Crystal record: IrRu3Ni2Al6 (Pmmm)

This crystal was derived from Ru2CoAl3 (Pmmm; itself made from RuAl by substitution) by replacing Co by Ni, then replacing 25% of the Ru by Ir in an ordered pattern.

Structure relaxed by PBE in our DFT code. Also run on that structure: r2SCAN (VASP). Relaxed separately: the machine-learned potential PET-OMat-S.

Computing times, on virtual CPUs of a shared Intel Xeon (Granite Rapids) server
Method | k-points | One run
PBE (our DFT code) | 10×7×3 | 81 s on 1 CPU
r2SCAN (VASP) | 10×7×3 | not given
PET-OMat-S | n/a | under 1 s on 1 CPU
One run is the wall time to compute the 12-atom cell from scratch, at fixed geometry with those k-points, plus any analysis of its bands, orbitals and charges, which differs between methods.

The density of states is a broadened average over interpolated bands, and can be 20% or more from the value at the Fermi level itself. The properties listed below are for a state with no moment on Ni.

Formation energy (eV/atom): PBE gives −0.723, PET-OMat-S gives −0.725
Volume per atom (Å³): PBE gives 13.17, PET-OMat-S gives 13.14
Bulk modulus (GPa): PBE gives 191, PET-OMat-S gives 185
Density of states within 0.4 eV of E_F (states/eV per atom): PBE gives 0.42, r2SCAN gives 0.37

It has no band gap in PBE.

At 0 K, PBE finds no imaginary vibration at the zone centre.

The crystal is orthorhombic (Pmmm). Its primitive cell in JSON:
{"lattice_angstrom": [[3.0291, 0.0, 0.0], [0.0, 0.0, -4.1614], [0.0, 12.5341, 0.0]], "species": ["Al", "Al", "Al", "Al", "Al", "Al", "Ni", "Ni", "Ir", "Ru", "Ru", "Ru"], "fractional": [[0.0, 0.0, 0.6682], [0.0, 0.5, 0.5], [0.0, 0.0, 0.3318], [0.0, 0.5, 0.1655], [0.0, 0.0, 0.0], [0.0, 0.5, 0.8345], [0.5, 0.5, 0.6613], [0.5, 0.5, 0.3387], [0.5, 0.0, 0.5], [0.5, 0.0, 0.1748], [0.5, 0.5, 0.0], [0.5, 0.0, 0.8252]]}